Relaxed structures: ZrRh3Zn2

One point defect at a time was put into ZrRh3Zn2: Zn vacancy (site 1 of 3); Rh-on-Zn antisite (site 3 of 3); Zn-on-Zr antisite. The perfect cell has 36 atoms. Its lattice was held, and the atoms relaxed.

A neutral Zn vacancy (site 1 of 3) in ZrRh3Zn2 (P-3m1), 36-atom cell, relaxed in r2SCAN:
{"group": "P-31m", "cell": {"a": 7.568, "c": 10.651}, "sites": [["Rh", "2e", 0, 0, 0.2598], ["Rh", "4h", "1/3", "2/3", 0.2587], ["Rh", "6k", 0, 0.3321, 0.0836], ["Rh", "6k", 0, 0.3337, 0.5793], ["Zn", "1b", 0, 0, 0.5], ["Zn", "2c", "1/3", "2/3", 0], ["Zn", "2d", "1/3", "2/3", 0.5], ["Zn", "6k", 0, 0.333, 0.338], ["Zr", "6k", 0, 0.3324, 0.8292]]}

A neutral Zn vacancy (site 1 of 3) in ZrRh3Zn2 (P-3m1), 36-atom cell, relaxed in PBEsol:
{"group": "P-31m", "cell": {"a": 7.526, "c": 10.595}, "sites": [["Rh", "2e", 0, 0, 0.2586], ["Rh", "4h", "1/3", "2/3", 0.2587], ["Rh", "6k", 0, 0.3305, 0.917], ["Rh", "6k", 0, 0.3337, 0.4208], ["Zn", "1b", 0, 0, 0.5], ["Zn", "2c", "1/3", "2/3", 0], ["Zn", "2d", "1/3", "2/3", 0.5], ["Zn", "6k", 0, 0.3326, 0.6629], ["Zr", "6k", 0, 0.3334, 0.1707]]}

A neutral Rh-on-Zn antisite (site 3 of 3) in ZrRh3Zn2 (P-3m1), 36-atom cell, relaxed in r2SCAN:
{"group": "P31m", "cell": {"a": 7.568, "c": 10.651}, "sites": [["Rh", "1a", 0, 0, 0.0621], ["Rh", "1a", 0, 0, 0.3202], ["Rh", "1a", 0, 0, 0.5733], ["Rh", "2b", "1/3", "2/3", 0.0884], ["Rh", "2b", "1/3", "2/3", 0.581], ["Rh", "3c", 0, 0.331, 0.9163], ["Rh", "3c", 0, 0.3312, 0.4228], ["Rh", "3c", 0, 0.6499, 0.2616], ["Rh", "3c", 0, 0.6644, 0.7422], ["Zn", "2b", "1/3", "2/3", 0.341], ["Zn", "3c", 0, 0.3332, 0.6622], ["Zn", "3c", 0, 0.6594, 0.0014], ["Zn", "3c", 0, 0.6691, 0.501], ["Zr", "1a", 0, 0, 0.818], ["Zr", "2b", "1/3", "2/3", 0.8305], ["Zr", "3c", 0, 0.3151, 0.174]]}

A neutral Rh-on-Zn antisite (site 3 of 3) in ZrRh3Zn2 (P-3m1), 36-atom cell, relaxed in PBEsol:
{"group": "P31m", "cell": {"a": 7.526, "c": 10.595}, "sites": [["Rh", "1a", 0, 0, 0.0609], ["Rh", "1a", 0, 0, 0.3188], ["Rh", "1a", 0, 0, 0.5722], ["Rh", "2b", "1/3", "2/3", 0.0886], ["Rh", "2b", "1/3", "2/3", 0.5812], ["Rh", "3c", 0, 0.3359, 0.7424], ["Rh", "3c", 0, 0.3503, 0.2615], ["Rh", "3c", 0, 0.669, 0.4228], ["Rh", "3c", 0, 0.6695, 0.9166], ["Zn", "2b", "1/3", "2/3", 0.3407], ["Zn", "3c", 0, 0.3314, 0.501], ["Zn", "3c", 0, 0.3409, 0.0015], ["Zn", "3c", 0, 0.6671, 0.663], ["Zr", "1a", 0, 0, 0.817], ["Zr", "2b", "1/3", "2/3", 0.8311], ["Zr", "3c", 0, 0.6856, 0.1738]]}

A neutral Zn-on-Zr antisite in ZrRh3Zn2 (P-3m1), 36-atom cell, relaxed in r2SCAN:
{"group": "P31m", "cell": {"a": 7.568, "c": 10.651}, "sites": [["Rh", "1a", 0, 0, 0.0739], ["Rh", "1a", 0, 0, 0.584], ["Rh", "2b", "1/3", "2/3", 0.0846], ["Rh", "2b", "1/3", "2/3", 0.5777], ["Rh", "3c", 0, 0.3216, 0.9146], ["Rh", "3c", 0, 0.3355, 0.4201], ["Rh", "3c", 0, 0.6644, 0.2585], ["Rh", "3c", 0, 0.6747, 0.7461], ["Zn", "1a", 0, 0, 0.3406], ["Zn", "1a", 0, 0, 0.8261], ["Zn", "2b", "1/3", "2/3", 0.3376], ["Zn", "3c", 0, 0.3373, 0.6627], ["Zn", "3c", 0, 0.6595, 0.9985], ["Zn", "3c", 0, 0.6706, 0.5026], ["Zr", "2b", "1/3", "2/3", 0.8272], ["Zr", "3c", 0, 0.3287, 0.1705]]}

A neutral Zn-on-Zr antisite in ZrRh3Zn2 (P-3m1), 36-atom cell, relaxed in PBEsol:
{"group": "P31m", "cell": {"a": 7.526, "c": 10.595}, "sites": [["Rh", "1a", 0, 0, 0.0731], ["Rh", "1a", 0, 0, 0.5837], ["Rh", "2b", "1/3", "2/3", 0.0845], ["Rh", "2b", "1/3", "2/3", 0.5775], ["Rh", "3c", 0, 0.3249, 0.7463], ["Rh", "3c", 0, 0.3357, 0.2585], ["Rh", "3c", 0, 0.6646, 0.4202], ["Rh", "3c", 0, 0.6787, 0.9148], ["Zn", "1a", 0, 0, 0.3392], ["Zn", "1a", 0, 0, 0.8259], ["Zn", "2b", "1/3", "2/3", 0.3369], ["Zn", "3c", 0, 0.3296, 0.5027], ["Zn", "3c", 0, 0.3409, 0.9988], ["Zn", "3c", 0, 0.6621, 0.6634], ["Zr", "2b", "1/3", "2/3", 0.8274], ["Zr", "3c", 0, 0.6714, 0.1704]]}
